Cubic AuInFe4Se8 from first principles

AuInFe4Se8 was built from AuInCr4S8 (F-43m; itself made from CdCr2S4 by substitution) by replacing S by Se, then replacing Cr by Fe.

Our DFT code relaxed the cell in PBEsol, with our DFT code's soft PAW datasets, plane waves to 420 eV, Gaussian smearing of 0.1 eV. That geometry also served for r2SCAN (our DFT code). A copy was also relaxed with the machine-learned potential MACE-MPA-0.

Computing times, on virtual CPUs of a shared Intel Xeon (Granite Rapids) server
Method | k-points | One run
PBEsol (our DFT code) | 5×5×5 | 2.8 min on 2 CPUs
r2SCAN (our DFT code) | 5×5×5 | 4.2 min on 2 CPUs
MACE-MPA-0 | n/a | under 1 s on 1 CPU
One run is the wall time to compute the 14-atom cell from scratch, at fixed geometry with those k-points, plus any analysis of its bands, orbitals and charges, which differs between methods.

Bulk AuInFe4Se8 was computed with parallel spins. At its relaxed geometry under PBEsol, the lower of two antiparallel starts ends within 15 meV per magnetic atom, so the true order is left open.

data_AuInFe4Se8
_symmetry_space_group_name_H-M 'F-43m'
_symmetry_Int_Tables_number 216
_cell_length_a 10.248
_cell_length_b 10.248
_cell_length_c 10.248
_cell_angle_alpha 90
_cell_angle_beta 90
_cell_angle_gamma 90
loop_
_atom_site_label
_atom_site_fract_x
_atom_site_fract_y
_atom_site_fract_z
Se1 0.1449 0.1449 0.3551
Se2 0.1085 0.1085 0.8915
Fe1 0.1215 0.1215 0.1215
In1 0 0 0.5
Au1 0.25 0.25 0.75

Formation energy (eV/atom): PBEsol gives −0.233, MACE-MPA-0 gives −0.234
Spin moment per atom (μB): PBEsol gives 0.28, r2SCAN gives 0.58
Volume per atom (Å³): PBEsol gives 19.22, MACE-MPA-0 gives 20.72
Bulk modulus (GPa): MACE-MPA-0 gives 40

It has no band gap in PBEsol, and the states at the Fermi level are mainly Fe d. Local-orbital PBEsol in the program SIESTA disagrees on the formation energy, giving −0.096 eV/atom.

At 0 K, MACE-MPA-0 finds no imaginary vibration at the zone centre.